Relaxed structures: Mo2CrRuN4

The Mo and Ru atoms of Mo2CrRuN4 were arranged in different patterns on the sites that they share. All patterns used one cell of 16 atoms with 6 of these sites, and the atoms and the lattice relaxed.

Mo2CrRuN4 (P-3m1), P-3m1 order with 18% unlike pairs, relaxed in r2SCAN:
{"group": "P-3m1", "cell": {"a": 2.835, "c": 10.921}, "sites": [["Cr", "1a", 0, 0, 0], ["Mo", "2c", 0, 0, 0.2421], ["N", "2d", "1/3", "2/3", 0.116], ["N", "2d", "1/3", "2/3", 0.3638], ["Ru", "1b", 0, 0, 0.5]]}

Mo2CrRuN4 (P-3m1), P-3m1 order with 18% unlike pairs, relaxed in PBEsol:
{"group": "P-3m1", "cell": {"a": 2.81, "c": 10.904}, "sites": [["Cr", "1a", 0, 0, 0], ["Mo", "2c", 0, 0, 0.2421], ["N", "2d", "1/3", "2/3", 0.6362], ["N", "2d", "1/3", "2/3", 0.8846], ["Ru", "1b", 0, 0, 0.5]]}

Mo2CrRuN4 (P-3m1), P-3m1 order with 18% unlike pairs, relaxed in r2SCAN+rVV10:
{"group": "P-3m1", "cell": {"a": 2.828, "c": 10.907}, "sites": [["Cr", "1a", 0, 0, 0], ["Mo", "2c", 0, 0, 0.2422], ["N", "2d", "1/3", "2/3", 0.636], ["N", "2d", "1/3", "2/3", 0.8841], ["Ru", "1b", 0, 0, 0.5]]}

Mo2CrRuN4 (P-3m1), P-3m1 order with 9% unlike pairs, unstable to distortion according to a learned potential, relaxed in PBEsol:
{"group": "P-3m1", "cell": {"a": 2.803, "c": 22.049}, "sites": [["Cr", "1a", 0, 0, 0], ["Cr", "1b", 0, 0, 0.5], ["Mo", "2c", 0, 0, 0.12], ["Mo", "2c", 0, 0, 0.2509], ["N", "2d", "1/3", "2/3", 0.0573], ["N", "2d", "1/3", "2/3", 0.1805], ["N", "2d", "1/3", "2/3", 0.5534], ["N", "2d", "1/3", "2/3", 0.6915], ["Ru", "2c", 0, 0, 0.3822]]}

Mo2CrRuN4 (P-3m1), P-3m1 order with 9% unlike pairs, unstable to distortion according to a learned potential, relaxed in r2SCAN+rVV10:
{"group": "P-3m1", "cell": {"a": 2.816, "c": 22.132}, "sites": [["Cr", "1a", 0, 0, 0], ["Cr", "1b", 0, 0, 0.5], ["Mo", "2c", 0, 0, 0.1198], ["Mo", "2c", 0, 0, 0.2509], ["N", "2d", "1/3", "2/3", 0.0573], ["N", "2d", "1/3", "2/3", 0.1802], ["N", "2d", "1/3", "2/3", 0.5533], ["N", "2d", "1/3", "2/3", 0.6918], ["Ru", "2c", 0, 0, 0.3828]]}

Mo2CrRuN4 (P3m1), P3m1 order with 9% unlike pairs, relaxed in r2SCAN:
{"group": "P3m1", "cell": {"a": 2.827, "c": 11.121}, "sites": [["Cr", "1a", 0, 0, 0.9912], ["Mo", "1a", 0, 0, 0.2408], ["Mo", "1a", 0, 0, 0.502], ["N", "1b", "1/3", "2/3", 0.1222], ["N", "1b", "1/3", "2/3", 0.3612], ["N", "1c", "2/3", "1/3", 0.6198], ["N", "1c", "2/3", "1/3", 0.907], ["Ru", "1a", 0, 0, 0.7558]]}

Mo2CrRuN4 (P3m1), P3m1 order with 9% unlike pairs, relaxed in PBEsol:
{"group": "P3m1", "cell": {"a": 2.808, "c": 11.043}, "sites": [["Cr", "1a", 0, 0, 0.992], ["Mo", "1a", 0, 0, 0.241], ["Mo", "1a", 0, 0, 0.5022], ["N", "1b", "1/3", "2/3", 0.1214], ["N", "1b", "1/3", "2/3", 0.3623], ["N", "1c", "2/3", "1/3", 0.62], ["N", "1c", "2/3", "1/3", 0.9034], ["Ru", "1a", 0, 0, 0.7576]]}

Mo2CrRuN4 (P3m1), P3m1 order with 9% unlike pairs, relaxed in r2SCAN+rVV10:
{"group": "P3m1", "cell": {"a": 2.82, "c": 11.101}, "sites": [["Cr", "1a", 0, 0, 0.0085], ["Mo", "1a", 0, 0, 0.498], ["Mo", "1a", 0, 0, 0.7592], ["N", "1b", "1/3", "2/3", 0.6385], ["N", "1b", "1/3", "2/3", 0.8783], ["N", "1c", "2/3", "1/3", 0.0939], ["N", "1c", "2/3", "1/3", 0.3798], ["Ru", "1a", 0, 0, 0.2438]]}

Mo2CrRuN4 (P3m1), P3m1 order with 4% unlike pairs, unstable to distortion according to a learned potential, relaxed in PBEsol:
{"group": "P3m1", "cell": {"a": 2.812, "c": 21.943}, "sites": [["Cr", "1a", 0, 0, 0.5004], ["Cr", "1a", 0, 0, 0.9952], ["Mo", "1a", 0, 0, 0.1209], ["Mo", "1a", 0, 0, 0.2503], ["Mo", "1a", 0, 0, 0.38], ["Mo", "1a", 0, 0, 0.6202], ["N", "1b", "1/3", "2/3", 0.0611], ["N", "1b", "1/3", "2/3", 0.1838], ["N", "1b", "1/3", "2/3", 0.5571], ["N", "1b", "1/3", "2/3", 0.6785], ["N", "1c", "2/3", "1/3", 0.3174], ["N", "1c", "2/3", "1/3", 0.4423], ["N", "1c", "2/3", "1/3", 0.8094], ["N", "1c", "2/3", "1/3", 0.9514], ["Ru", "1a", 0, 0, 0.7549], ["Ru", "1a", 0, 0, 0.8771]]}

Mo2CrRuN4 (P3m1), P3m1 order with 4% unlike pairs, unstable to distortion according to a learned potential, relaxed in r2SCAN+rVV10:
{"group": "P3m1", "cell": {"a": 2.825, "c": 22.036}, "sites": [["Cr", "1a", 0, 0, 0.5003], ["Cr", "1a", 0, 0, 0.9951], ["Mo", "1a", 0, 0, 0.1209], ["Mo", "1a", 0, 0, 0.2506], ["Mo", "1a", 0, 0, 0.3803], ["Mo", "1a", 0, 0, 0.62], ["N", "1b", "1/3", "2/3", 0.0612], ["N", "1b", "1/3", "2/3", 0.1832], ["N", "1b", "1/3", "2/3", 0.5574], ["N", "1b", "1/3", "2/3", 0.678], ["N", "1c", "2/3", "1/3", 0.318], ["N", "1c", "2/3", "1/3", 0.4426], ["N", "1c", "2/3", "1/3", 0.8085], ["N", "1c", "2/3", "1/3", 0.9528], ["Ru", "1a", 0, 0, 0.7548], ["Ru", "1a", 0, 0, 0.8763]]}
